Relaxed structures: Mg2NiCu3

In Mg2NiCu3, every Cu atom was replaced by Zn, Ag or Au. Each began in the structure of Mg2NiCu3, and the atoms and the lattice relaxed within its symmetry.

Mg2NiCu3 (R-3m), relaxed in TM (VASP):
{"group": "R-3m", "cell": {"a": 4.828, "c": 12.034}, "sites": [["Cu", "9d", 0, 0.5, 0.5], ["Mg", "6c", 0, 0, 0.3732], ["Ni", "3a", 0, 0, 0]]}

Mg2NiZn3 (R-3m), relaxed in PBEsol (our DFT code):
{"group": "R-3m", "cell": {"a": 5.011, "c": 12.249}, "sites": [["Mg", "6c", 0, 0, 0.3715], ["Ni", "3a", 0, 0, 0], ["Zn", "9d", 0, 0.5, 0.5]]}

Mg2NiZn3 (R-3m), relaxed in LDA (VASP):
{"group": "R-3m", "cell": {"a": 4.947, "c": 12.108}, "sites": [["Mg", "6c", 0, 0, 0.3715], ["Ni", "3a", 0, 0, 0], ["Zn", "9d", 0, 0.5, 0.5]]}

Mg2NiZn3 (R-3m), relaxed in TM (VASP):
{"group": "R-3m", "cell": {"a": 4.999, "c": 12.234}, "sites": [["Mg", "6c", 0, 0, 0.3718], ["Ni", "3a", 0, 0, 0], ["Zn", "9d", 0, 0.5, 0.5]]}

Mg2NiZn3 (R-3m), relaxed in HSE06 (our DFT code):
{"group": "R-3m", "cell": {"a": 5.127, "c": 12.204}, "sites": [["Mg", "6c", 0, 0, 0.3715], ["Ni", "3a", 0, 0, 0], ["Zn", "9d", 0, 0.5, 0.5]]}

Mg2NiAg3 (R-3m), unstable to distortion according to a learned potential, relaxed in PBEsol (our DFT code):
{"group": "R-3m", "cell": {"a": 5.351, "c": 12.502}, "sites": [["Ag", "9d", 0, 0.5, 0.5], ["Mg", "6c", 0, 0, 0.3709], ["Ni", "3a", 0, 0, 0]]}

Mg2NiAg3 (R-3m), unstable to distortion according to a learned potential, relaxed in LDA (VASP):
{"group": "R-3m", "cell": {"a": 5.291, "c": 12.324}, "sites": [["Ag", "9d", 0, 0.5, 0.5], ["Mg", "6c", 0, 0, 0.371], ["Ni", "3a", 0, 0, 0]]}

Mg2NiAg3 (R-3m), unstable to distortion according to a learned potential, relaxed in TM (VASP):
{"group": "R-3m", "cell": {"a": 5.358, "c": 12.526}, "sites": [["Ag", "9d", 0, 0.5, 0.5], ["Mg", "6c", 0, 0, 0.3713], ["Ni", "3a", 0, 0, 0]]}

Mg2NiAg3 (R-3m), unstable to distortion according to a learned potential, relaxed in HSE06 (our DFT code):
{"group": "R-3m", "cell": {"a": 5.42, "c": 12.686}, "sites": [["Ag", "9d", 0, 0.5, 0.5], ["Mg", "6c", 0, 0, 0.3701], ["Ni", "3a", 0, 0, 0]]}

Mg2NiAu3 (R-3m), unstable to distortion according to a learned potential, relaxed in PBEsol (our DFT code):
{"group": "R-3m", "cell": {"a": 5.38, "c": 12.355}, "sites": [["Au", "9d", 0, 0.5, 0.5], ["Mg", "6c", 0, 0, 0.3718], ["Ni", "3a", 0, 0, 0]]}

Mg2NiAu3 (R-3m), unstable to distortion according to a learned potential, relaxed in LDA (VASP):
{"group": "R-3m", "cell": {"a": 5.342, "c": 12.206}, "sites": [["Au", "9d", 0, 0.5, 0.5], ["Mg", "6c", 0, 0, 0.3719], ["Ni", "3a", 0, 0, 0]]}

Mg2NiAu3 (R-3m), unstable to distortion according to a learned potential, relaxed in TM (VASP):
{"group": "R-3m", "cell": {"a": 5.382, "c": 12.354}, "sites": [["Au", "9d", 0, 0.5, 0.5], ["Mg", "6c", 0, 0, 0.3719], ["Ni", "3a", 0, 0, 0]]}

Mg2NiAu3 (R-3m), unstable to distortion according to a learned potential, relaxed in HSE06 (our DFT code):
{"group": "R-3m", "cell": {"a": 5.426, "c": 12.431}, "sites": [["Au", "9d", 0, 0.5, 0.5], ["Mg", "6c", 0, 0, 0.3712], ["Ni", "3a", 0, 0, 0]]}

Mg2NiAu3 (R-3m), unstable to distortion according to a learned potential, relaxed in optB88-vdW (SIESTA):
{"group": "R-3m", "cell": {"a": 5.514, "c": 12.377}, "sites": [["Au", "9d", 0, 0.5, 0.5], ["Mg", "6c", 0, 0, 0.3716], ["Ni", "3a", 0, 0, 0]]}

Mg2NiAg3 (R-3m), held on the lattice of Mg2NiCu3, relaxed in r2SCAN (our DFT code):
{"group": "R-3m", "cell": {"a": 4.853, "c": 12.094}, "sites": [["Ag", "9d", 0, 0.5, 0.5], ["Mg", "6c", 0, 0, 0.3712], ["Ni", "3a", 0, 0, 0]]}

Mg2NiAg3 (R-3m), held on the lattice of Mg2NiCu3, relaxed in PBEsol (our DFT code):
{"group": "R-3m", "cell": {"a": 4.84, "c": 12.054}, "sites": [["Ag", "9d", 0, 0.5, 0.5], ["Mg", "6c", 0, 0, 0.3716], ["Ni", "3a", 0, 0, 0]]}

Mg2NiAg3 (R-3m), held on the lattice of Mg2NiCu3, relaxed in LDA (VASP):
{"group": "R-3m", "cell": {"a": 4.783, "c": 11.921}, "sites": [["Ag", "9d", 0, 0.5, 0.5], ["Mg", "6c", 0, 0, 0.3716], ["Ni", "3a", 0, 0, 0]]}

Mg2NiAg3 (R-3m), held on the lattice of Mg2NiCu3, relaxed in TM (VASP):
{"group": "R-3m", "cell": {"a": 4.828, "c": 12.033}, "sites": [["Ag", "9d", 0, 0.5, 0.5], ["Mg", "6c", 0, 0, 0.3716], ["Ni", "3a", 0, 0, 0]]}

Mg2NiAg3 (R-3m), held on the lattice of Mg2NiCu3, relaxed in HSE06 (our DFT code):
{"group": "R-3m", "cell": {"a": 4.907, "c": 12.214}, "sites": [["Ag", "9d", 0, 0.5, 0.5], ["Mg", "6c", 0, 0, 0.3712], ["Ni", "3a", 0, 0, 0]]}
